Relaxed structures: In2Al3As2Sb3

One point defect at a time was put into In2Al3As2Sb3: Al vacancy (site 1 of 3); As-on-In antisite (next to 4 Sb); Al-on-In antisite (next to 1 As and 3 Sb). The perfect cell has 30 atoms. Its lattice was held, and the atoms relaxed.

In2Al3As2Sb3 (Cm), relaxed in r2SCAN (VASP):
{"group": "Cm", "cell": {"a": 14.282, "b": 4.33, "c": 10.645, "beta": 119.42}, "sites": [["Al", "2a", 0.1985, 0, 0.8135], ["Al", "2a", 0.4184, 0, 0.6257], ["Al", "2a", 0.4805, 0.5, 0.9721], ["As", "2a", 0.0063, 0, 0.7557], ["As", "2a", 0.2929, 0.5, 0.9331], ["In", "2a", 0.1074, 0.5, 0.4014], ["In", "2a", 0.2969, 0.5, 0.1853], ["Sb", "2a", 0.0812, 0.5, 0.1224], ["Sb", "2a", 0.2173, 0, 0.5761], ["Sb", "2a", 0.4006, 0, 0.3647]]}

A neutral Al vacancy (site 1 of 3) in In2Al3As2Sb3 (Cm), 30-atom cell, relaxed in r2SCAN (VASP):
29
Lattice="7.1411 -6.4944 -0.0134 7.1411 6.4944 -0.0134 -5.2108 0 9.2823" pbc="T T T"
Al 7.271 -2.258 0.206
Al 7.271 2.258 0.206
As 9.743 -2.176 0.592
As 2.483 0 0.56
As 9.743 2.176 0.592
Al 3.333 -2.108 1.656
Al 10.459 0 1.731
Al 3.333 2.108 1.656
As 12.869 0 2.148
As 5.782 -2.176 2.23
As 5.782 2.176 2.23
Al 6.324 -4.384 3.382
Al 6.355 0 3.421
Al 6.324 4.384 3.382
Sb 1.817 -2.175 3.903
Sb 1.817 2.175 3.903
Sb 8.964 0 3.969
In 2.488 0 5.536
In 2.446 -4.308 5.663
In 2.446 4.308 5.663
Sb 5.252 -4.345 5.863
Sb 5.261 0 5.865
Sb 5.252 4.345 5.863
In 5.896 -2.169 7.568
In -1.333 0 7.628
In 5.896 2.169 7.568
Sb 1.44 0 8.121
Sb 1.473 -4.621 8.293
Sb 1.473 4.621 8.293

A neutral Al vacancy (site 1 of 3) in In2Al3As2Sb3 (Cm), 30-atom cell, relaxed in PBEsol (VASP):
29
Lattice="7.1259 -6.4878 -0.018 7.1259 6.4878 -0.018 -5.2058 0 9.2396" pbc="T T T"
Al 7.241 -2.28 0.177
Al 7.241 2.28 0.177
As 2.387 0 0.541
As 9.719 -2.175 0.564
As 9.719 2.175 0.564
Al 3.308 -2.104 1.636
Al 3.308 2.104 1.636
Al 10.448 0 1.698
As 12.886 0 2.042
As 5.761 -2.172 2.208
As 5.761 2.172 2.208
Al 6.301 -4.386 3.35
Al 6.301 4.386 3.35
Al 6.357 0 3.395
Sb 1.809 -2.195 3.894
Sb 1.809 2.195 3.894
Sb 8.972 0 3.955
In 2.476 0 5.497
In 2.426 -4.309 5.678
In 2.426 4.309 5.678
Sb 5.234 -4.339 5.837
Sb 5.254 0 5.832
Sb 5.234 4.339 5.837
In 5.918 -2.167 7.523
In 5.918 2.167 7.523
In -1.352 0 7.606
Sb 1.421 0 8.074
Sb 1.493 -4.729 8.318
Sb 1.493 4.729 8.318

A neutral As-on-In antisite (next to 4 Sb) in In2Al3As2Sb3 (Cm), 30-atom cell, relaxed in r2SCAN (VASP):
30
Lattice="7.1411 -6.4944 -0.0134 7.1411 6.4944 -0.0134 -5.2108 0 9.2823" pbc="T T T"
Al 0.136 0 0.238
Al 7.271 -2.188 0.288
Al 7.271 2.188 0.288
As 9.75 -2.173 0.61
As 2.62 0 0.599
As 9.75 2.173 0.61
Al 3.374 -2.159 1.681
Al 10.451 0 1.725
Al 3.374 2.159 1.681
As 12.912 0 2.23
As 5.791 -2.203 2.286
As 5.791 2.203 2.286
Al 6.316 0 3.429
Al 6.367 -4.367 3.479
Al 6.367 4.367 3.479
Sb 1.876 -2.129 3.872
Sb 8.929 0 3.945
Sb 1.876 2.129 3.872
In 2.503 -4.297 5.548
As 2.418 0 5.491
In 2.503 4.297 5.548
Sb 5.107 0 5.824
Sb 5.272 -4.359 5.901
Sb 5.272 4.359 5.901
In 5.746 -2.149 7.525
In 5.746 2.149 7.525
In -1.24 0 7.595
Sb 1.378 -4.33 8.122
Sb 1.378 4.33 8.122
Sb 1.488 0 8.246

A neutral As-on-In antisite (next to 4 Sb) in In2Al3As2Sb3 (Cm), 30-atom cell, relaxed in PBEsol (VASP):
30
Lattice="7.1259 -6.4878 -0.018 7.1259 6.4878 -0.018 -5.2058 0 9.2396" pbc="T T T"
Al 0.135 0 0.234
Al 7.259 -2.192 0.277
Al 7.259 2.192 0.277
As 9.733 -2.173 0.604
As 2.615 0 0.595
As 9.733 2.173 0.604
Al 3.369 -2.154 1.669
Al 10.428 0 1.708
Al 3.369 2.154 1.669
As 12.884 0 2.211
As 5.782 -2.201 2.272
As 5.782 2.201 2.272
Al 6.299 0 3.403
Al 6.351 -4.365 3.458
Al 6.351 4.365 3.458
Sb 1.871 -2.12 3.858
Sb 8.907 0 3.921
Sb 1.871 2.12 3.858
In 2.49 -4.292 5.513
As 2.416 0 5.486
In 2.49 4.292 5.513
Sb 5.104 0 5.8
Sb 5.25 -4.352 5.873
Sb 5.25 4.352 5.873
In 5.727 -2.147 7.485
In 5.727 2.147 7.485
In -1.252 0 7.554
Sb 1.364 -4.327 8.073
Sb 1.364 4.327 8.073
Sb 1.476 0 8.187

A neutral Al-on-In antisite (next to 1 As and 3 Sb) in In2Al3As2Sb3 (Cm), 30-atom cell, relaxed in r2SCAN (VASP):
30
Lattice="7.1411 -6.4944 -0.0134 7.1411 6.4944 -0.0134 -5.2108 0 9.2823" pbc="T T T"
Al 7.297 -2.165 0.217
Al 7.249 2.172 0.245
Al 0.108 -0.008 0.258
As 9.805 -2.165 0.479
As 2.594 -0.011 0.603
As 9.735 2.176 0.59
Al 3.34 -2.165 1.721
Al 10.476 -0.004 1.677
Al 3.335 2.169 1.691
As 5.802 -2.165 2.248
As 12.913 0.015 2.262
As 5.772 2.15 2.275
Al 6.367 -4.315 3.493
Al 6.367 -0.015 3.493
Al 6.34 4.33 3.468
Sb 1.824 -2.165 3.928
Sb 8.993 -0.003 3.905
Sb 1.852 2.168 3.918
In 2.525 -4.324 5.543
In 2.525 -0.005 5.543
In 2.448 4.33 5.573
Sb 5.221 4.33 5.891
Sb 5.292 -4.226 5.953
Sb 5.292 -0.103 5.953
In -1.349 0.017 7.546
In 5.792 2.147 7.533
Al 5.791 -2.165 7.561
Sb 1.406 -4.334 8.124
Sb 1.406 0.005 8.124
Sb 1.277 4.33 8.137

A neutral Al-on-In antisite (next to 1 As and 3 Sb) in In2Al3As2Sb3 (Cm), 30-atom cell, relaxed in PBEsol (VASP):
30
Lattice="7.1259 -6.4878 -0.018 7.1259 6.4878 -0.018 -5.2058 0 9.2396" pbc="T T T"
Al 7.28 -2.163 0.21
Al 7.235 2.171 0.238
Al 0.109 -0.008 0.256
As 9.782 -2.163 0.475
As 2.592 -0.01 0.599
As 9.718 2.173 0.581
Al 3.336 -2.163 1.709
Al 10.455 -0.005 1.658
Al 3.329 2.167 1.676
As 5.791 -2.163 2.236
As 12.886 0.015 2.245
As 5.76 2.147 2.263
Al 6.323 4.325 3.447
Al 6.352 -4.311 3.471
Al 6.352 -0.014 3.471
Sb 1.819 -2.163 3.908
Sb 8.974 -0.002 3.882
Sb 1.848 2.165 3.9
In 2.516 -4.32 5.512
In 2.516 -0.005 5.512
In 2.437 4.325 5.545
Sb 5.274 -4.225 5.921
Sb 5.274 -0.1 5.921
Sb 5.202 4.325 5.863
Al 5.769 -2.163 7.518
In -1.352 0.018 7.509
In 5.774 2.145 7.491
Sb 1.393 -4.331 8.078
Sb 1.393 0.005 8.078
Sb 1.265 4.325 8.094
